Ca3Al2O6 (I4/mmm)

The starting structure is a calculated one from the Open Quantum Materials Database.

How was it computed?
The geometry is from HSE06 (420 eV cutoff) under symmetry constraints. Values from r2SCAN, the machine-learned potential SevenNet-0+D3(BJ) and r2SCAN+D4 follow a separate relaxation.

Computing times, on virtual CPUs of a shared AMD EPYC server
Method | k-points | One run
HSE06 | 7×7×7 | 38 s on 4 CPUs
r2SCAN | 7×7×7 | 35 s on 1 CPU
r2SCAN+D4 | 7×7×7 | 55 s on 1 CPU
HISS | 4×4×4 | 43 s on 1 CPU
SevenNet-0+D3(BJ) | n/a | under 1 s on 1 CPU
One run is the wall time to compute the 11-atom cell from scratch, at fixed geometry with those k-points, plus any analysis of its bands, orbitals and charges, which differs between methods. Semilocal runs correct the energies, forces and stresses of HISS for a coarse k-mesh, and a single run's time leaves them out.

Where are the atoms?
data_Ca3Al2O6
_symmetry_space_group_name_H-M 'I4/mmm'
_symmetry_Int_Tables_number 139
_cell_length_a 3.653
_cell_length_b 3.653
_cell_length_c 18.915
_cell_angle_alpha 90
_cell_angle_beta 90
_cell_angle_gamma 90
loop_
_atom_site_label
_atom_site_fract_x
_atom_site_fract_y
_atom_site_fract_z
O1 0 0 0.3031
O2 0 0.5 0.0833
Al1 0 0 0.3972
Ca1 0 0 0
Ca2 0 0 0.1829

What does the calculation predict?
Property | HSE06 | r2SCAN | SevenNet-0+D3(BJ) | r2SCAN+D4
Band gap (eV) | 4.21 | 3.21 | n/a | 3.26
Formation energy (eV/atom) | −3.059 | −3.252 | −3.134 | n/a
Volume per atom (Å³) | 11.47 | 11.47 | 11.51 | 11.39
Bulk modulus (GPa) | n/a | n/a | 130 | n/a
Harmonic-mean electron mass (m_e) | n/a | 0.609 | n/a | 0.617
Harmonic-mean hole mass (m_e) | n/a | 1.04 | n/a | 1.03

In HSE06 the gap is indirect.

What is known of its stability?
At 0 K, PBEsol in a DFT program finds no imaginary vibration at the zone centre.